Relaxed structures: PbS2

In PbS2, every Pb atom was replaced by Si, Ge or Sn. Each began in the structure of PbS2, and the atoms and the lattice relaxed within its symmetry.

PbS2 (Pnnm), relaxed in rVV10 (Quantum ESPRESSO):
{"group": "Pnnm", "cell": {"a": 5.485, "b": 7.1, "c": 4.425}, "sites": [["Pb", "2a", 0, 0, 0], ["S", "4g", 0.1478, 0.4049, 0]]}

PbS2 (Pnnm), relaxed in MS1 (VASP):
{"group": "Pnnm", "cell": {"a": 5.453, "b": 7.04, "c": 4.468}, "sites": [["Pb", "2a", 0, 0, 0], ["S", "4g", 0.1489, 0.4085, 0]]}

PbS2 (Pnnm), relaxed in LDA (CP2K):
{"group": "Pnnm", "cell": {"a": 5.298, "b": 6.901, "c": 4.25}, "sites": [["Pb", "2a", 0, 0, 0], ["S", "4g", 0.1478, 0.4019, 0]]}

SiS2 (Pnnm), unstable to distortion according to a learned potential, relaxed in MS1 (VASP):
{"group": "Pnnm", "cell": {"a": 5.399, "b": 5.861, "c": 3.292}, "sites": [["S", "4g", 0.2226, 0.8487, 0.5], ["Si", "2a", 0, 0, 0]]}

SiS2 (Pnnm), unstable to distortion according to a learned potential, relaxed in LDA (CP2K):
{"group": "Pnnm", "cell": {"a": 5.208, "b": 5.653, "c": 3.299}, "sites": [["S", "4g", 0.2408, 0.8525, 0.5], ["Si", "2a", 0, 0, 0]]}

GeS2 (Pnnm), unstable to distortion according to a learned potential, relaxed in MS1 (VASP):
{"group": "Pnnm", "cell": {"a": 5.1, "b": 6.534, "c": 4.112}, "sites": [["Ge", "2a", 0, 0, 0], ["S", "4g", 0.1579, 0.4009, 0]]}

SnS2 (Pnnm), unstable to distortion according to a learned potential, relaxed in rVV10 (Quantum ESPRESSO):
{"group": "Pnnm", "cell": {"a": 5.425, "b": 7.043, "c": 4.269}, "sites": [["S", "4g", 0.1455, 0.3996, 0], ["Sn", "2a", 0, 0, 0]]}

SnS2 (Pnnm), unstable to distortion according to a learned potential, relaxed in MS1 (VASP):
{"group": "Pnnm", "cell": {"a": 5.405, "b": 6.967, "c": 4.309}, "sites": [["S", "4g", 0.1467, 0.4038, 0], ["Sn", "2a", 0, 0, 0]]}

SnS2 (Pnnm), unstable to distortion according to a learned potential, relaxed in LDA (CP2K):
{"group": "Pnnm", "cell": {"a": 5.0, "b": 6.992, "c": 4.008}, "sites": [["S", "4g", 0.1367, 0.3828, 0], ["Sn", "2a", 0, 0, 0]]}

SnS2 (Pnnm), held on the lattice of PbS2, relaxed in MS1 (VASP):
{"group": "Pnnm", "cell": {"a": 5.452, "b": 7.04, "c": 4.469}, "sites": [["S", "4g", 0.1494, 0.4081, 0], ["Sn", "2a", 0, 0, 0]]}

SnS2 (Pnnm), held on the lattice of PbS2, relaxed in LDA (CP2K):
{"group": "Pnnm", "cell": {"a": 5.298, "b": 6.901, "c": 4.251}, "sites": [["S", "4g", 0.1486, 0.4009, 0], ["Sn", "2a", 0, 0, 0]]}
